Relaxed structures: NbCu5

In NbCu5, every Nb atom was replaced by Mo, Ta or W. Each began in the structure of NbCu5, and the atoms and the lattice relaxed within its symmetry.

NbCu5 (R-3c), relaxed in LDA (VASP):
{"group": "R-3c", "cell": {"a": 4.484, "c": 25.138}, "sites": [["Cu", "12c", 0, 0, 0.1639], ["Cu", "18e", 0, 0.3176, 0.75], ["Nb", "6b", 0, 0, 0]]}

NbCu5 (R-3c), relaxed in PBE (SIESTA):
{"group": "R-3c", "cell": {"a": 4.585, "c": 25.815}, "sites": [["Cu", "12c", 0, 0, 0.1638], ["Cu", "18e", 0, 0.3184, 0.75], ["Nb", "6b", 0, 0, 0]]}

MoCu5 (R-3c), relaxed in PBE (SIESTA):
{"group": "R-3c", "cell": {"a": 4.516, "c": 25.806}, "sites": [["Cu", "12c", 0, 0, 0.165], ["Cu", "18e", 0, 0.3261, 0.75], ["Mo", "6b", 0, 0, 0]]}

TaCu5 (R-3c), relaxed in LDA (VASP):
{"group": "R-3c", "cell": {"a": 4.476, "c": 25.201}, "sites": [["Cu", "12c", 0, 0, 0.1641], ["Cu", "18e", 0, 0.3193, 0.75], ["Ta", "6b", 0, 0, 0]]}

TaCu5 (R-3c), relaxed in PBE (SIESTA):
{"group": "R-3c", "cell": {"a": 4.575, "c": 25.869}, "sites": [["Cu", "12c", 0, 0, 0.164], ["Cu", "18e", 0, 0.3201, 0.75], ["Ta", "6b", 0, 0, 0]]}

WCu5 (R-3c), relaxed in LDA (VASP):
{"group": "R-3c", "cell": {"a": 4.418, "c": 25.276}, "sites": [["Cu", "12c", 0, 0, 0.1651], ["Cu", "18e", 0, 0.3265, 0.25], ["W", "6b", 0, 0, 0]]}

WCu5 (R-3c), relaxed in PBE (SIESTA):
{"group": "R-3c", "cell": {"a": 4.518, "c": 25.843}, "sites": [["Cu", "12c", 0, 0, 0.1651], ["Cu", "18e", 0, 0.3272, 0.75], ["W", "6b", 0, 0, 0]]}
